Relaxed structures: BaIrGeO6

Biaxial strain was applied to BaIrGeO6 in the (0001) plane. Positive strain is tensile. Indices refer to the conventional cell of the ordered crystal (P312). The atoms and the rest of the lattice relaxed, so that the only stress is the imposed one.

BaIrGeO6 (P312), spin-polarized, relaxed in r2SCAN (VASP):
{"group": "P312", "cell": {"a": 5.127, "c": 5.795}, "sites": [["Ba", "1a", 0, 0, 0], ["Ge", "1d", "1/3", "2/3", 0.5], ["Ir", "1f", "2/3", "1/3", 0.5], ["O", "6l", 0.0051, 0.3847, 0.6849]]}

BaIrGeO6 (P312), spin-polarized, relaxed in PBEsol (VASP) (doubtful):
{"group": "P312", "cell": {"a": 5.134, "c": 5.706}, "sites": [["Ba", "1a", 0, 0, 0], ["Ge", "1d", "1/3", "2/3", 0.5], ["Ir", "1f", "2/3", "1/3", 0.5], ["O", "6l", 0.0036, 0.3878, 0.689]]}

BaIrGeO6 (P312), spin-polarized, relaxed in N12 (VASP):
{"group": "P312", "cell": {"a": 5.115, "c": 5.721}, "sites": [["Ba", "1a", 0, 0, 0], ["Ge", "1d", "1/3", "2/3", 0.5], ["Ir", "1f", "2/3", "1/3", 0.5], ["O", "6l", 0.0043, 0.3858, 0.6853]]}

BaIrGeO6 (P312), -1% biaxial strain in the (0001) plane, spin-polarized, relaxed in r2SCAN (VASP):
{"group": "P312", "cell": {"a": 5.076, "c": 5.851}, "sites": [["Ba", "1a", 0, 0, 0], ["Ge", "1d", "1/3", "2/3", 0.5], ["Ir", "1f", "2/3", "1/3", 0.5], ["O", "6l", 0.0056, 0.3828, 0.6841]]}

BaIrGeO6 (P312), -1% biaxial strain in the (0001) plane, spin-polarized, relaxed in PBEsol (VASP) (doubtful):
{"group": "P312", "cell": {"a": 5.083, "c": 5.766}, "sites": [["Ba", "1a", 0, 0, 0], ["Ge", "1d", "1/3", "2/3", 0.5], ["Ir", "1f", "2/3", "1/3", 0.5], ["O", "6l", 0.0041, 0.3849, 0.6876]]}

BaIrGeO6 (P312), -1% biaxial strain in the (0001) plane, spin-polarized, relaxed in N12 (VASP):
{"group": "P312", "cell": {"a": 5.064, "c": 5.776}, "sites": [["Ba", "1a", 0, 0, 0], ["Ge", "1d", "1/3", "2/3", 0.5], ["Ir", "1f", "2/3", "1/3", 0.5], ["O", "6l", 0.0049, 0.3839, 0.6845]]}

BaIrGeO6 (P312), +1% biaxial strain in the (0001) plane, spin-polarized, relaxed in r2SCAN (VASP):
{"group": "P312", "cell": {"a": 5.179, "c": 5.74}, "sites": [["Ba", "1a", 0, 0, 0], ["Ge", "1d", "1/3", "2/3", 0.5], ["Ir", "1f", "2/3", "1/3", 0.5], ["O", "6l", 0.0047, 0.3864, 0.6857]]}

BaIrGeO6 (P312), +1% biaxial strain in the (0001) plane, spin-polarized, relaxed in PBEsol (VASP) (doubtful):
{"group": "P312", "cell": {"a": 5.185, "c": 5.649}, "sites": [["Ba", "1a", 0, 0, 0], ["Ge", "1d", "1/3", "2/3", 0.5], ["Ir", "1f", "2/3", "1/3", 0.5], ["O", "6l", 0.0029, 0.39, 0.6901]]}

BaIrGeO6 (P312), +1% biaxial strain in the (0001) plane, spin-polarized, relaxed in N12 (VASP):
{"group": "P312", "cell": {"a": 5.166, "c": 5.669}, "sites": [["Ba", "1a", 0, 0, 0], ["Ge", "1d", "1/3", "2/3", 0.5], ["Ir", "1f", "2/3", "1/3", 0.5], ["O", "6l", 0.0037, 0.3874, 0.6861]]}

BaIrGeO6 (P312), +2% biaxial strain in the (0001) plane, spin-polarized, relaxed in r2SCAN (VASP):
{"group": "P312", "cell": {"a": 5.23, "c": 5.686}, "sites": [["Ba", "1a", 0, 0, 0], ["Ge", "1d", "1/3", "2/3", 0.5], ["Ir", "1f", "2/3", "1/3", 0.5], ["O", "6l", 0.0042, 0.3879, 0.6865]]}

BaIrGeO6 (P312), +2% biaxial strain in the (0001) plane, spin-polarized, relaxed in PBEsol (VASP) (doubtful):
{"group": "P312", "cell": {"a": 5.237, "c": 5.591}, "sites": [["Ba", "1a", 0, 0, 0], ["Ge", "1d", "1/3", "2/3", 0.5], ["Ir", "1f", "2/3", "1/3", 0.5], ["O", "6l", 0.0022, 0.3922, 0.6915]]}

BaIrGeO6 (P312), +2% biaxial strain in the (0001) plane, spin-polarized, relaxed in N12 (VASP):
{"group": "P312", "cell": {"a": 5.217, "c": 5.617}, "sites": [["Ba", "1a", 0, 0, 0], ["Ge", "1d", "1/3", "2/3", 0.5], ["Ir", "1f", "2/3", "1/3", 0.5], ["O", "6l", 0.0031, 0.3888, 0.6869]]}

BaIrGeO6 (P312), +2% biaxial strain in the (0001) plane, other dimensions held, spin-polarized, relaxed in r2SCAN (VASP):
{"group": "P312", "cell": {"a": 5.23, "c": 5.794}, "sites": [["Ba", "1a", 0, 0, 0], ["Ge", "1d", "1/3", "2/3", 0.5], ["Ir", "1f", "2/3", "1/3", 0.5], ["O", "6l", 0.004, 0.3869, 0.6835]]}

BaIrGeO6 (P312), +2% biaxial strain in the (0001) plane, other dimensions held, spin-polarized, relaxed in PBEsol (VASP) (doubtful):
{"group": "P312", "cell": {"a": 5.237, "c": 5.706}, "sites": [["Ba", "1a", 0, 0, 0], ["Ge", "1d", "1/3", "2/3", 0.5], ["Ir", "1f", "2/3", "1/3", 0.5], ["O", "6l", 0.0021, 0.3898, 0.6875]]}

BaIrGeO6 (P312), +2% biaxial strain in the (0001) plane, other dimensions held, spin-polarized, relaxed in N12 (VASP):
{"group": "P312", "cell": {"a": 5.217, "c": 5.722}, "sites": [["Ba", "1a", 0, 0, 0], ["Ge", "1d", "1/3", "2/3", 0.5], ["Ir", "1f", "2/3", "1/3", 0.5], ["O", "6l", 0.0029, 0.3878, 0.6839]]}
